Relaxed structures: Hf3ZrSe7Te

In Hf3ZrSe7Te, every Zr atom was replaced by Ti, Mo or Sn. Each began in the structure of Hf3ZrSe7Te, and the atoms and the lattice relaxed within its symmetry.

Hf3ZrSe7Te (P3m1), relaxed in rev-vdW-DF2 (VASP):
{"group": "P3m1", "cell": {"a": 3.754, "c": 25.045}, "sites": [["Hf", "1a", 0, 0, 0.2558], ["Hf", "1a", 0, 0, 0.5014], ["Hf", "1a", 0, 0, 0.747], ["Se", "1b", "1/3", "2/3", 0.3186], ["Se", "1b", "1/3", "2/3", 0.5642], ["Se", "1b", "1/3", "2/3", 0.8099], ["Se", "1c", "2/3", "1/3", 0.1928], ["Se", "1c", "2/3", "1/3", 0.4386], ["Se", "1c", "2/3", "1/3", 0.6842], ["Se", "1c", "2/3", "1/3", 0.9285], ["Te", "1b", "1/3", "2/3", 0.0682], ["Zr", "1a", 0, 0, 0.9906]]}

Hf3TiSe7Te (P3m1), relaxed in rev-vdW-DF2 (VASP):
{"group": "P3m1", "cell": {"a": 3.713, "c": 24.874}, "sites": [["Hf", "1a", 0, 0, 0.2532], ["Hf", "1a", 0, 0, 0.5017], ["Hf", "1a", 0, 0, 0.7501], ["Se", "1b", "1/3", "2/3", 0.3172], ["Se", "1b", "1/3", "2/3", 0.5657], ["Se", "1b", "1/3", "2/3", 0.8142], ["Se", "1c", "2/3", "1/3", 0.1891], ["Se", "1c", "2/3", "1/3", 0.4377], ["Se", "1c", "2/3", "1/3", 0.6862], ["Se", "1c", "2/3", "1/3", 0.9336], ["Te", "1b", "1/3", "2/3", 0.0621], ["Ti", "1a", 0, 0, 0.989]]}

Hf3TiSe7Te (P3m1), held on the lattice of Hf3ZrSe7Te, relaxed in r2SCAN+rVV10 (VASP):
{"group": "P3m1", "cell": {"a": 3.78, "c": 25.192}, "sites": [["Hf", "1a", 0, 0, 0.2536], ["Hf", "1a", 0, 0, 0.5018], ["Hf", "1a", 0, 0, 0.7499], ["Se", "1b", "1/3", "2/3", 0.3149], ["Se", "1b", "1/3", "2/3", 0.5631], ["Se", "1b", "1/3", "2/3", 0.8113], ["Se", "1c", "2/3", "1/3", 0.1923], ["Se", "1c", "2/3", "1/3", 0.4405], ["Se", "1c", "2/3", "1/3", 0.6886], ["Se", "1c", "2/3", "1/3", 0.9357], ["Te", "1b", "1/3", "2/3", 0.0595], ["Ti", "1a", 0, 0, 0.9888]]}

Hf3TiSe7Te (P3m1), held on the lattice of Hf3ZrSe7Te, relaxed in rev-vdW-DF2 (VASP):
{"group": "P3m1", "cell": {"a": 3.754, "c": 25.044}, "sites": [["Hf", "1a", 0, 0, 0.2532], ["Hf", "1a", 0, 0, 0.5017], ["Hf", "1a", 0, 0, 0.7502], ["Se", "1b", "1/3", "2/3", 0.3161], ["Se", "1b", "1/3", "2/3", 0.5646], ["Se", "1b", "1/3", "2/3", 0.8132], ["Se", "1c", "2/3", "1/3", 0.1902], ["Se", "1c", "2/3", "1/3", 0.4388], ["Se", "1c", "2/3", "1/3", 0.6873], ["Se", "1c", "2/3", "1/3", 0.9347], ["Te", "1b", "1/3", "2/3", 0.0611], ["Ti", "1a", 0, 0, 0.9889]]}
